Monoclinic Hf2Ti6SiGe3 from first principles

This crystal was modelled from HfTa3Si2 (Fmm2) by replacing 75% of the Si by Ge in an ordered pattern, then replacing Ta by Ti.

r2SCAN: meta-GGA DFT (VASP), gave the structure
PBEsol: plane-wave DFT (VASP), relaxed for itself
PET-OMat-S: machine-learned potential, relaxed for itself

Computing times, on virtual CPUs of a shared Intel Xeon server
Method | k-points | One run
r2SCAN (VASP) | 6×5×5 | 5.1 min on 4 CPUs
PBEsol (VASP) | 6×5×5 | 2.8 min on 4 CPUs
PET-OMat-S | n/a | under 1 s on 1 CPU
One run is the wall time to compute the 12-atom cell from scratch, at fixed geometry with those k-points, plus any analysis of its bands, orbitals and charges, which differs between methods.

Optical values are for the mean permittivity over polarisations, from direct transitions, broadened by 0.1 eV or more, and lack excitons, local fields and phonons. They have a k-mesh of their own (8×8×8), which can leave them a few per cent off. Free electrons have Gaussian fillings of 0.2 eV here, and an assumed damping of 0.1 eV. In tests on known metals, the reflectance of orange or red light was typically 5 points off, but up to 30 in coloured ones such as copper and gold. In tests on known crystals, the index and extinction at 193 nm were typically 0.1 off, and at times 0.6.

The crystal is monoclinic (C2). Its primitive cell in POSCAR format:
Hf2Ti6SiGe3
1.0
-5.0983 0.0015 0
0.0013 -4.4878 -4.4023
0.0013 -4.4878 4.4023
Ge Si Hf Ti
3 1 2 6
Direct
0.75 0.3438 0.1562
0.25 0.844 0.656
0.25 0.3442 0.1558
0.75 0.8437 0.6563
0.9972 0.9907 0.0069
0.5028 0.4931 0.5093
0.5052 0.1798 0.8171
0.9948 0.6829 0.3202
0.5055 0.6911 0.005
0.9948 0.1883 0.5081
0.5052 0.9919 0.3117
0.9945 0.495 0.8089

At 0 K, PET-OMat-S finds no imaginary vibration in a supercell of 24 atoms.

Property | r2SCAN | PBEsol | PET-OMat-S
Formation energy (eV/atom) | −0.650 | −0.654 | −0.590
Volume per atom (Å³) | 16.79 | 16.42 | 17.03
Reflectance at 589 nm (%) | 53.0 | 54.6 | n/a
Refractive index at 589 nm | 3.32 | 3.23 | n/a
Extinction coefficient at 193 nm | 2.48 | 2.53 | n/a
Bulk modulus (GPa) | n/a | n/a | 130

It has no band gap in r2SCAN, and the states at the Fermi level are mainly Ti d.